Relaxed structures: LiLuNiGe

One point defect at a time was put into LiLuNiGe: Li vacancy; Lu vacancy. The perfect cell has 32 atoms. Its lattice was held, and the atoms relaxed.

A neutral Li vacancy in LiLuNiGe (F-43m), 32-atom cell, relaxed in r2SCAN (VASP):
{"group": "F-43m", "cell": {"a": 12.335}, "sites": [["Ge", "16e", 0.1262, 0.1262, 0.3738], ["Ge", "16e", 0.127, 0.127, 0.873], ["Li", "4b", 0, 0, 0.5], ["Li", "24g", 0.0069, 0.25, 0.25], ["Lu", "16e", 0.1154, 0.1154, 0.1154], ["Lu", "16e", 0.1255, 0.1255, 0.6255], ["Ni", "4c", 0.25, 0.25, 0.25], ["Ni", "4d", 0.25, 0.25, 0.75], ["Ni", "24f", 0, 0, 0.254]]}

A neutral Li vacancy in LiLuNiGe (F-43m), 32-atom cell, relaxed in PBEsol (VASP):
{"group": "F-43m", "cell": {"a": 12.261}, "sites": [["Ge", "16e", 0.1262, 0.1262, 0.3738], ["Ge", "16e", 0.1267, 0.1267, 0.8733], ["Li", "4b", 0, 0, 0.5], ["Li", "24g", 0.0057, 0.25, 0.25], ["Lu", "16e", 0.1159, 0.1159, 0.1159], ["Lu", "16e", 0.1254, 0.1254, 0.6254], ["Ni", "4c", 0.25, 0.25, 0.25], ["Ni", "4d", 0.25, 0.25, 0.75], ["Ni", "24f", 0, 0, 0.2539]]}

A neutral Lu vacancy in LiLuNiGe (F-43m), 32-atom cell, relaxed in r2SCAN (VASP):
{"group": "F-43m", "cell": {"a": 12.335}, "sites": [["Ge", "4a", 0, 0, 0], ["Ge", "4b", 0, 0, 0.5], ["Ge", "24g", 0.0049, 0.25, 0.25], ["Li", "16e", 0.122, 0.122, 0.122], ["Li", "16e", 0.1713, 0.1713, 0.6713], ["Lu", "4c", 0.25, 0.25, 0.25], ["Lu", "24f", 0, 0, 0.2612], ["Ni", "16e", 0.1228, 0.1228, 0.8772], ["Ni", "16e", 0.1277, 0.1277, 0.3723]]}

A neutral Lu vacancy in LiLuNiGe (F-43m), 32-atom cell, relaxed in PBEsol (VASP):
{"group": "F-43m", "cell": {"a": 12.261}, "sites": [["Ge", "4a", 0, 0, 0], ["Ge", "4b", 0, 0, 0.5], ["Ge", "24g", 0.0052, 0.25, 0.25], ["Li", "16e", 0.1224, 0.1224, 0.1224], ["Li", "16e", 0.1712, 0.1712, 0.6712], ["Lu", "4c", 0.25, 0.25, 0.25], ["Lu", "24f", 0, 0, 0.2609], ["Ni", "16e", 0.1227, 0.1227, 0.8773], ["Ni", "16e", 0.1277, 0.1277, 0.3723]]}
